Relaxed structures: SrMgPd2

Films of SrMgPd2 with (11-20) faces were cut to different thicknesses. Each has the bulk's composition, and bare surfaces. Indices refer to the conventional cell of the ordered crystal (R-3m). The in-plane lattice was held at the bulk's, and all atoms relaxed.

SrMgPd2 (R-3m), relaxed in N12 (VASP):
{"group": "R-3m", "cell": {"a": 4.522, "c": 15.239}, "sites": [["Mg", "3b", 0, 0, 0.5], ["Pd", "6c", 0, 0, 0.2043], ["Sr", "3a", 0, 0, 0]]}

SrMgPd2 (R-3m), relaxed in vdW-DF-C09 (SIESTA):
{"group": "R-3m", "cell": {"a": 4.509, "c": 15.203}, "sites": [["Mg", "3b", 0, 0, 0.5], ["Pd", "6c", 0, 0, 0.2038], ["Sr", "3a", 0, 0, 0]]}

The (11-20) surface of SrMgPd2 (R-3m), 4.5 Å film, relaxed in r2SCAN (VASP):
8
Lattice="7.3923 -0.0485 0 -1.7961 5.5562 0 0 0 15.2553" pbc="T T F"
Mg -0.898 2.778 6.404
Pd 4.938 0.509 6.603
Sr 2.798 2.754 6.615
Pd 0.659 4.999 6.603
Sr 0 0 8.64
Pd 5.253 2.196 8.652
Pd 0.343 3.311 8.652
Mg 3.696 -0.024 8.851

The (11-20) surface of SrMgPd2 (R-3m), 4.5 Å film, relaxed in PBEsol (VASP):
8
Lattice="7.3077 0 0 -1.7396 5.4801 0 0 0 15.2553" pbc="T T F"
Mg -0.87 2.74 6.377
Pd 4.891 0.519 6.62
Sr 2.784 2.74 6.629
Pd 0.677 4.962 6.62
Sr 0 0 8.626
Pd 5.201 2.221 8.635
Pd 0.367 3.259 8.635
Mg 3.654 0 8.878

The (11-20) surface of SrMgPd2 (R-3m), 4.5 Å film, relaxed in N12 (VASP):
8
Lattice="7.2837 0.0429 0 -1.7017 5.4508 0 0 0 15.2553" pbc="T T F"
Mg -0.851 2.725 6.455
Pd 4.947 0.506 6.579
Sr 2.791 2.747 6.588
Pd 0.635 4.988 6.579
Sr 0 0 8.667
Pd 5.128 2.284 8.676
Pd 0.454 3.21 8.676
Mg 3.642 0.021 8.801

The (11-20) surface of SrMgPd2 (R-3m), 4.5 Å film, relaxed in vdW-DF-C09 (SIESTA):
8
Lattice="7.2657 0.0407 0 -1.6991 5.438 0 0 0 15.2553" pbc="T T F"
Mg -0.85 2.719 6.351
Pd 4.898 0.507 6.624
Sr 2.783 2.739 6.632
Pd 0.669 4.971 6.624
Sr 0 0 8.624
Pd 5.151 2.273 8.631
Pd 0.415 3.206 8.631
Mg 3.633 0.02 8.904

The (11-20) surface of SrMgPd2 (R-3m), 6.8 Å film, relaxed in r2SCAN (VASP):
12
Lattice="7.3923 -0.0485 0 -1.7961 5.5562 0 0 0 17.5105" pbc="T T F"
Pd 4.935 0.57 6.549
Sr 2.798 2.754 6.522
Pd 0.661 4.938 6.549
Mg -0.898 2.778 6.563
Sr 0 0 8.755
Mg 3.696 -0.024 8.755
Pd 5.112 2.249 8.755
Pd 0.484 3.259 8.755
Mg -0.898 2.778 10.948
Pd 4.935 0.57 10.961
Sr 2.798 2.754 10.989
Pd 0.661 4.938 10.961

The (11-20) surface of SrMgPd2 (R-3m), 6.8 Å film, relaxed in PBEsol (VASP):
12
Lattice="7.3077 0 0 -1.7396 5.4801 0 0 0 17.5105" pbc="T T F"
Mg -0.87 2.74 6.539
Sr 2.784 2.74 6.544
Pd 4.894 0.575 6.564
Pd 0.674 4.905 6.564
Sr 0 0 8.755
Mg 3.654 0 8.755
Pd 5.083 2.257 8.755
Pd 0.485 3.223 8.755
Pd 4.894 0.575 10.946
Pd 0.674 4.905 10.946
Mg -0.87 2.74 10.972
Sr 2.784 2.74 10.967

The (11-20) surface of SrMgPd2 (R-3m), 6.8 Å film, relaxed in N12 (VASP):
12
Lattice="7.2837 0.0429 0 -1.7017 5.4508 0 0 0 17.5105" pbc="T T F"
Pd 4.943 0.548 6.547
Sr 2.791 2.747 6.545
Pd 0.639 4.946 6.547
Mg -0.851 2.725 6.552
Sr 0 0 8.755
Mg 3.642 0.021 8.755
Pd 5.051 2.294 8.755
Pd 0.531 3.2 8.755
Pd 4.943 0.548 10.963
Mg -0.851 2.725 10.959
Sr 2.791 2.747 10.966
Pd 0.639 4.946 10.963

The (11-20) surface of SrMgPd2 (R-3m), 6.8 Å film, relaxed in vdW-DF-C09 (SIESTA):
12
Lattice="7.2657 0.0407 0 -1.6991 5.438 0 0 0 17.5105" pbc="T T F"
Mg -0.85 2.719 6.506
Pd 4.907 0.555 6.564
Sr 2.783 2.739 6.568
Pd 0.659 4.923 6.564
Sr 0 0 8.755
Mg 3.633 0.02 8.755
Pd 5.053 2.294 8.755
Pd 0.514 3.184 8.755
Pd 4.907 0.555 10.947
Sr 2.783 2.739 10.942
Pd 0.659 4.923 10.947
Mg -0.85 2.719 11.005

The (11-20) surface of SrMgPd2 (R-3m), 9.0 Å film, relaxed in r2SCAN (VASP):
16
Lattice="7.3923 -0.0485 0 -1.7961 5.5562 0 0 0 19.7658" pbc="T T F"
Mg -0.898 2.778 6.515
Pd 4.936 0.554 6.553
Sr 2.798 2.754 6.565
Pd 0.66 4.954 6.553
Sr 0 0 8.695
Pd 5.165 2.208 8.739
Pd 0.431 3.3 8.739
Mg 3.696 -0.024 8.79
Pd 5.025 0.497 11.027
Mg -0.898 2.778 10.976
Pd 0.571 5.01 11.027
Sr 2.798 2.754 11.071
Sr 0 0 13.201
Pd 5.255 2.152 13.213
Pd 0.342 3.356 13.213
Mg 3.696 -0.024 13.25

The (11-20) surface of SrMgPd2 (R-3m), 9.0 Å film, relaxed in PBEsol (VASP):
16
Lattice="7.3077 0 0 -1.7396 5.4801 0 0 0 19.7658" pbc="T T F"
Mg -0.87 2.74 6.503
Pd 4.892 0.559 6.574
Sr 2.784 2.74 6.595
Pd 0.676 4.921 6.574
Sr 0 0 8.703
Pd 5.12 2.219 8.737
Pd 0.448 3.261 8.737
Mg 3.654 0 8.803
Pd 4.972 0.521 11.029
Mg -0.87 2.74 10.962
Pd 0.596 4.959 11.029
Sr 2.784 2.74 11.063
Sr 0 0 13.171
Pd 5.2 2.181 13.191
Pd 0.368 3.299 13.191
Mg 3.654 0 13.263

The (11-20) surface of SrMgPd2 (R-3m), 9.0 Å film, relaxed in N12 (VASP):
16
Lattice="7.2837 0.0429 0 -1.7017 5.4508 0 0 0 19.7658" pbc="T T F"
Pd 4.94 0.542 6.544
Mg -0.851 2.725 6.527
Pd 0.642 4.952 6.544
Sr 2.791 2.747 6.59
Sr 0 0 8.715
Pd 5.083 2.272 8.747
Pd 0.499 3.222 8.747
Mg 3.642 0.021 8.771
Pd 4.992 0.518 11.019
Mg -0.851 2.725 10.995
Pd 0.59 4.976 11.019
Sr 2.791 2.747 11.051
Sr 0 0 13.176
Mg 3.642 0.021 13.238
Pd 5.134 2.248 13.221
Pd 0.448 3.246 13.221

The (11-20) surface of SrMgPd2 (R-3m), 9.0 Å film, relaxed in vdW-DF-C09 (SIESTA):
16
Lattice="7.2657 0.0407 0 -1.6991 5.438 0 0 0 19.7658" pbc="T T F"
Mg -0.85 2.719 6.483
Pd 4.904 0.54 6.577
Sr 2.783 2.739 6.607
Pd 0.663 4.939 6.577
Sr 0 0 8.718
Pd 5.072 2.265 8.734
Pd 0.494 3.214 8.734
Mg 3.633 0.02 8.807
Pd 4.977 0.515 11.031
Mg -0.85 2.719 10.958
Sr 2.783 2.739 11.048
Pd 0.59 4.963 11.031
Sr 0 0 13.159
Pd 5.146 2.24 13.189
Pd 0.421 3.239 13.189
Mg 3.633 0.02 13.283
